Relaxed structures: HfNb5N6

In HfNb5N6, every Hf atom was replaced by Ti or Zr. Each began in the structure of HfNb5N6, and the atoms and the lattice relaxed within its symmetry.

HfNb5N6 (Cmmm), unstable to distortion according to a learned potential, relaxed in PBE (Quantum ESPRESSO):
{"group": "Cmmm", "cell": {"a": 4.419, "b": 13.388, "c": 4.451}, "sites": [["Hf", "2b", 0, 0.5, 0], ["N", "2a", 0, 0, 0], ["N", "2c", 0, 0.5, 0.5], ["N", "4i", 0, 0.3372, 0], ["N", "4j", 0, 0.1647, 0.5], ["Nb", "2d", 0, 0, 0.5], ["Nb", "4i", 0, 0.1747, 0], ["Nb", "4j", 0, 0.3299, 0.5]]}

HfNb5N6 (Cmmm), unstable to distortion according to a learned potential, relaxed in WC (SIESTA):
{"group": "Cmmm", "cell": {"a": 4.404, "b": 13.297, "c": 4.428}, "sites": [["Hf", "2b", 0, 0.5, 0], ["N", "2a", 0, 0, 0], ["N", "2c", 0, 0.5, 0.5], ["N", "4i", 0, 0.3369, 0], ["N", "4j", 0, 0.1652, 0.5], ["Nb", "2d", 0, 0, 0.5], ["Nb", "4i", 0, 0.1737, 0], ["Nb", "4j", 0, 0.3306, 0.5]]}

TiNb5N6 (Cmmm), unstable to distortion according to a learned potential, relaxed in WC (SIESTA):
{"group": "Cmmm", "cell": {"a": 4.364, "b": 13.123, "c": 4.385}, "sites": [["N", "2a", 0, 0, 0], ["N", "2c", 0, 0.5, 0.5], ["N", "4i", 0, 0.3395, 0], ["N", "4j", 0, 0.1665, 0.5], ["Nb", "2d", 0, 0, 0.5], ["Nb", "4i", 0, 0.1705, 0], ["Nb", "4j", 0, 0.3343, 0.5], ["Ti", "2b", 0, 0.5, 0]]}

ZrNb5N6 (Cmmm), unstable to distortion according to a learned potential, relaxed in r2SCAN (VASP):
{"group": "Cmmm", "cell": {"a": 4.419, "b": 13.396, "c": 4.45}, "sites": [["N", "2a", 0, 0, 0], ["N", "2c", 0, 0.5, 0.5], ["N", "4i", 0, 0.3362, 0], ["N", "4j", 0, 0.1636, 0.5], ["Nb", "2d", 0, 0, 0.5], ["Nb", "4i", 0, 0.1749, 0], ["Nb", "4j", 0, 0.3287, 0.5], ["Zr", "2b", 0, 0.5, 0]]}

ZrNb5N6 (Cmmm), unstable to distortion according to a learned potential, relaxed in WC (SIESTA):
{"group": "Cmmm", "cell": {"a": 4.415, "b": 13.296, "c": 4.438}, "sites": [["N", "2a", 0, 0, 0], ["N", "2c", 0, 0.5, 0.5], ["N", "4i", 0, 0.3341, 0], ["N", "4j", 0, 0.1654, 0.5], ["Nb", "2d", 0, 0, 0.5], ["Nb", "4i", 0, 0.1714, 0], ["Nb", "4j", 0, 0.3311, 0.5], ["Zr", "2b", 0, 0.5, 0]]}
